Relaxed structures: Pd2AgS3

In Pd2AgS3, one S atom in 18 was replaced by Cl, Se or Te. All runs used one cell of 36 atoms, in which the atoms and the lattice relaxed.

Pd2AgS3 (P-3m1), relaxed in r2SCAN:
{"group": "P-3m1", "cell": {"a": 7.025, "c": 5.168}, "sites": [["Ag", "2d", "1/3", "2/3", 0.3842], ["Pd", "1a", 0, 0, 0], ["Pd", "3e", 0, 0.5, 0], ["S", "6i", 0.1732, 0.3463, 0.7649]]}

Pd2AgS3 (P-3m1), relaxed in PBEsol:
{"group": "P-3m1", "cell": {"a": 6.975, "c": 5.01}, "sites": [["Ag", "2d", "1/3", "2/3", 0.6154], ["Pd", "1a", 0, 0, 0], ["Pd", "3e", 0, 0.5, 0], ["S", "6i", 0.1736, 0.3471, 0.2412]]}

Pd2AgS3 (P-3m1), relaxed in HISS:
{"group": "P-3m1", "cell": {"a": 6.952, "c": 5.342}, "sites": [["Ag", "2d", "1/3", "2/3", 0.3936], ["Pd", "1a", 0, 0, 0], ["Pd", "3e", 0, 0.5, 0], ["S", "6i", 0.1718, 0.3435, 0.7755]]}

Cl substituting for S in Pd2AgS3 (P-3m1), 1 in 18, relaxed in r2SCAN:
36
Lattice="6.998 0.0286 5.1144 -3.5553 6.1207 5.2284 -3.5635 -6.0777 5.1703" pbc="T T T"
Pd -0.035 0.021 0.062
S -1.892 -1.04 3.953
S 1.798 -1.031 3.96
S -0.047 2.14 3.969
Pd -1.787 -3.039 5.147
Pd 1.713 -3.029 5.153
Pd -3.557 0.023 5.199
Pd -0.042 0.022 5.167
Pd 3.477 0.034 5.167
Pd -1.809 3.058 5.182
Pd 1.711 3.081 5.174
S -1.698 -5.009 6.395
S -0.045 -2.09 6.369
S -1.868 1.117 6.376
S 1.795 1.094 6.386
S 5.168 1.086 6.367
S -3.547 3.981 6.451
Ag -3.433 -2.081 7.14
Ag 3.461 -2.005 7.144
Ag -0.047 4.1 7.199
Ag -0.081 -4.021 8.341
Ag 3.39 2.064 8.323
Ag -3.571 2.111 8.372
Cl -5.287 -1.009 9.017
S 3.415 -3.937 9.086
S -1.912 -0.996 9.136
S 1.745 -1.016 9.129
S -0.088 2.186 9.14
S 1.599 5.105 9.167
Pd 1.675 -3.007 10.332
Pd -0.077 0.048 10.346
Pd -3.587 0.066 10.358
Pd 1.675 3.104 10.357
S 1.755 1.102 11.54
S -0.084 -2.095 11.56
S -1.937 1.08 11.558

Cl substituting for S in Pd2AgS3 (P-3m1), 1 in 18, relaxed in PBEsol:
36
Lattice="6.9471 0.0293 4.9702 -3.5203 6.0718 5.0696 -3.5337 -6.0363 5.0182" pbc="T T T"
Pd -0.03 0.019 0.067
S -1.868 -1.037 3.806
S 1.795 -1.028 3.813
S -0.046 2.129 3.824
Pd -1.763 -3.022 4.989
Pd 1.704 -3.009 5.003
Pd -3.522 0.015 5.042
Pd -0.038 0.021 5.012
Pd 3.456 0.034 5.019
Pd -1.794 3.042 5.029
Pd 1.7 3.059 5.019
S -1.684 -4.969 6.243
S -0.04 -2.078 6.208
S -1.853 1.107 6.213
S 1.783 1.088 6.222
S 5.128 1.079 6.218
S -3.52 3.948 6.29
Ag -3.406 -2.066 6.929
Ag 3.435 -1.992 6.936
Ag -0.041 4.069 6.984
Ag -0.066 -3.991 8.099
Ag -3.528 2.071 8.12
Ag 3.38 2.05 8.084
Cl -5.245 -1.003 8.742
S 3.399 -3.911 8.796
S -1.897 -0.992 8.838
S 1.746 -1.018 8.83
S -0.075 2.163 8.843
S 1.598 5.061 8.871
Pd 1.673 -2.989 10.034
Pd -0.07 0.042 10.04
Pd -3.559 0.058 10.055
Pd 1.671 3.077 10.054
S -0.077 -2.085 11.245
S -1.916 1.07 11.247
S 1.753 1.089 11.225

Se substituting for S in Pd2AgS3 (P-3m1), 1 in 18, relaxed in r2SCAN:
36
Lattice="7.0485 -0.0106 5.1722 -3.5373 6.1003 5.1778 -3.5166 -6.0856 5.1744" pbc="T T T"
S -1.834 -1.059 3.964
S 1.827 -1.055 3.962
S -0.013 2.095 3.974
Pd -1.744 -3.057 5.16
Pd -3.525 -0.004 5.181
Pd -0.004 -0.01 5.181
Pd 3.506 0.005 5.185
Pd 7.015 0.01 5.194
Pd -1.778 3.011 5.183
Pd 1.743 3.046 5.182
S -1.677 -5.043 6.378
S 0.009 -2.126 6.387
S -1.834 1.024 6.413
S 1.814 1.054 6.395
S 5.18 1.069 6.418
S -3.527 3.99 6.38
Ag -3.438 -2.078 7.13
Ag 3.531 -2.035 7.165
Ag -0.027 4.076 7.157
Ag -0.006 -4.055 8.367
Ag -3.51 2.05 8.356
Ag 3.504 2.015 8.367
Se -5.233 -1.037 9.026
S 1.828 -1.053 9.133
S -1.825 -1.045 9.147
S -0.005 2.125 9.132
S 1.662 5.061 9.15
S 3.512 -3.976 9.15
Pd 0.004 0.01 10.346
Pd 1.752 3.059 10.344
Pd 1.752 -3.036 10.359
Pd -3.495 0.032 10.356
Pd -1.76 3.054 10.355
S 1.836 1.068 11.548
S -0.015 -2.098 11.557
S -1.803 1.074 11.583

Se substituting for S in Pd2AgS3 (P-3m1), 1 in 18, relaxed in PBEsol:
36
Lattice="6.9926 -0.0074 5.0058 -3.5169 6.0598 5.0253 -3.4966 -6.0393 5.0149" pbc="T T T"
S -1.832 -1.05 3.81
S 1.813 -1.048 3.805
S -0.02 2.091 3.824
Pd -1.732 -3.034 4.995
Pd -3.504 -0.002 5.025
Pd -0.008 -0.008 5.019
Pd 3.476 0.008 5.02
Pd 6.956 0.015 5.034
Pd -1.771 2.992 5.03
Pd 1.724 3.028 5.023
S -1.666 -5.002 6.21
S 0.005 -2.113 6.217
S -1.828 1.019 6.249
S 1.801 1.05 6.226
S 5.13 1.068 6.248
S -3.507 3.96 6.221
Ag -3.416 -2.063 6.913
Ag 3.498 -2.016 6.942
Ag -0.033 4.051 6.941
Ag -0.017 -4.019 8.104
Ag -3.492 2.036 8.099
Ag 3.466 2.012 8.106
Se -5.205 -1.024 8.716
S 3.475 -3.938 8.831
S -1.828 -1.033 8.837
S 1.808 -1.041 8.818
S -0.016 2.119 8.821
S 1.635 5.028 8.838
Pd 1.729 -3.008 10.036
Pd -3.48 0.04 10.043
Pd -0.006 0.016 10.026
Pd -1.757 3.037 10.038
Pd 1.728 3.043 10.026
S -0.023 -2.081 11.231
S 1.818 1.066 11.223
S -1.802 1.076 11.263

Se substituting for S in Pd2AgS3 (P-3m1), 1 in 18, relaxed in HISS:
36
Lattice="6.9784 -0.0123 5.3369 -3.5086 6.0422 5.3493 -3.4839 -6.024 5.3444" pbc="T T T"
S 1.791 -1.034 4.148
S -1.806 -1.04 4.151
S -0.016 2.059 4.159
Pd -1.732 -3.025 5.331
Pd 1.756 -3.017 5.344
Pd -1.763 2.986 5.349
Pd -3.494 -0.002 5.352
Pd -0.007 -0.009 5.351
Pd 3.468 0.007 5.355
Pd 6.945 0.008 5.357
Pd 1.722 3.018 5.35
S -1.678 -5.001 6.53
S 0.006 -2.087 6.537
S 1.777 1.038 6.547
S -3.496 3.97 6.531
S -1.804 1.01 6.564
S 5.138 1.053 6.575
Ag -3.372 -2.072 7.422
Ag 3.495 -2.021 7.456
Ag -0.034 4.039 7.452
Ag -0.011 -4.015 8.58
Ag -3.483 2.036 8.571
Ag 3.472 1.987 8.58
Se -5.206 -1.015 9.378
S 3.468 -3.954 9.507
S -1.803 -1.025 9.497
S 1.789 -1.033 9.486
S -0.014 2.088 9.489
S 1.65 5.022 9.509
Pd 1.728 -3.003 10.699
Pd -3.472 0.032 10.69
Pd -0.003 0.012 10.683
Pd 1.729 3.028 10.681
S -0.02 -2.054 11.877
S 1.799 1.047 11.868
S -1.78 1.055 11.903

Te substituting for S in Pd2AgS3 (P-3m1), 1 in 18, relaxed in r2SCAN:
36
Lattice="7.0883 -0.0261 5.1905 -3.5671 6.1247 5.191 -3.5198 -6.095 5.1881" pbc="T T T"
S -1.842 -1.076 3.978
S 1.839 -1.058 3.978
S -0.027 2.075 4.007
Pd -1.721 -3.082 5.154
Pd -3.538 -0.019 5.197
Pd -0.004 -0.029 5.201
Pd 3.503 0.013 5.213
Pd 7.014 0.021 5.246
Pd -1.807 2.964 5.213
Pd 1.727 3.051 5.204
S -1.66 -5.061 6.386
S 0.029 -2.157 6.395
S 1.8 1.052 6.412
S -3.55 4.007 6.384
S -1.847 0.963 6.462
S 5.144 1.101 6.484
Ag -3.356 -2.142 7.111
Ag 3.563 -2.044 7.192
Ag -0.06 4.102 7.167
Ag -0.004 -4.058 8.397
Ag 3.495 1.985 8.403
Ag -3.486 2.082 8.371
Te -5.266 -1.023 8.941
S 3.525 -3.984 9.213
S 1.846 -1.06 9.154
S -1.816 -1.042 9.189
S 0.001 2.15 9.15
S 1.64 5.105 9.202
Pd 1.755 -3.032 10.401
Pd 0.019 0.021 10.362
Pd -3.461 0.074 10.398
Pd -1.75 3.073 10.387
Pd 1.756 3.082 10.364
S 1.863 1.084 11.547
S -0.03 -2.086 11.564
S -1.747 1.11 11.64

Te substituting for S in Pd2AgS3 (P-3m1), 1 in 18, relaxed in PBEsol:
36
Lattice="7.023 -0.0166 5.0113 -3.5509 6.0871 5.0458 -3.5077 -6.0454 5.026" pbc="T T T"
S -1.848 -1.06 3.825
S 1.816 -1.048 3.812
S -0.047 2.078 3.858
Pd -1.714 -3.056 4.984
Pd -3.522 -0.014 5.046
Pd -0.015 -0.022 5.034
Pd 3.466 0.019 5.037
Pd 1.699 3.037 5.044
Pd 6.944 0.033 5.076
Pd -1.81 2.948 5.069
S -1.657 -5.015 6.214
S 0.021 -2.14 6.22
S 1.784 1.051 6.238
S -3.537 3.981 6.233
S -1.842 0.959 6.299
S 5.091 1.101 6.297
Ag -3.343 -2.123 6.898
Ag 3.518 -2.019 6.958
Ag -0.072 4.083 6.951
Ag -0.033 -4.013 8.127
Ag 3.444 2.001 8.135
Ag -3.484 2.067 8.114
Te -5.257 -1 8.631
S 1.811 -1.038 8.831
S -0.024 2.151 8.836
S 3.475 -3.935 8.875
S -1.835 -1.021 8.88
S 1.6 5.078 8.881
Pd -0.005 0.036 10.038
Pd 1.717 3.076 10.042
Pd 1.72 -2.996 10.066
Pd -3.459 0.091 10.089
Pd -1.76 3.062 10.068
S -0.05 -2.065 11.231
S 1.832 1.092 11.218
S -1.758 1.119 11.319

Te substituting for S in Pd2AgS3 (P-3m1), 1 in 18, relaxed in HISS:
36
Lattice="7.0231 -0.0319 5.3579 -3.5404 6.0667 5.3598 -3.4829 -6.0307 5.3564" pbc="T T T"
S -1.813 -1.06 4.164
S 1.806 -1.034 4.163
S -0.027 2.044 4.186
Pd -1.71 -3.051 5.326
Pd -3.507 -0.021 5.364
Pd -0.007 -0.027 5.367
Pd 3.466 0.016 5.391
Pd 6.948 0.015 5.418
Pd -1.79 2.939 5.373
Pd 1.707 3.027 5.371
S -1.656 -5.019 6.539
S 0.029 -2.118 6.541
S -3.518 3.982 6.533
S -1.816 0.949 6.607
S 1.758 1.037 6.56
S 5.097 1.087 6.656
Ag -3.26 -2.14 7.412
Ag 3.535 -2.041 7.485
Ag -0.07 4.065 7.463
Ag 0.002 -4.017 8.609
Ag 3.474 1.933 8.618
Ag -3.448 2.081 8.58
Te -5.241 -0.996 9.289
S -1.796 -1.019 9.531
S 1.809 -1.044 9.504
S -0.002 2.116 9.501
S 3.483 -3.965 9.578
S 1.631 5.066 9.57
Pd 1.734 -2.998 10.748
Pd 0.017 0.023 10.691
Pd -3.437 0.076 10.726
Pd -1.738 3.045 10.719
Pd 1.74 3.046 10.699
S -0.031 -2.034 11.884
S -1.719 1.089 11.95
S 1.831 1.056 11.863
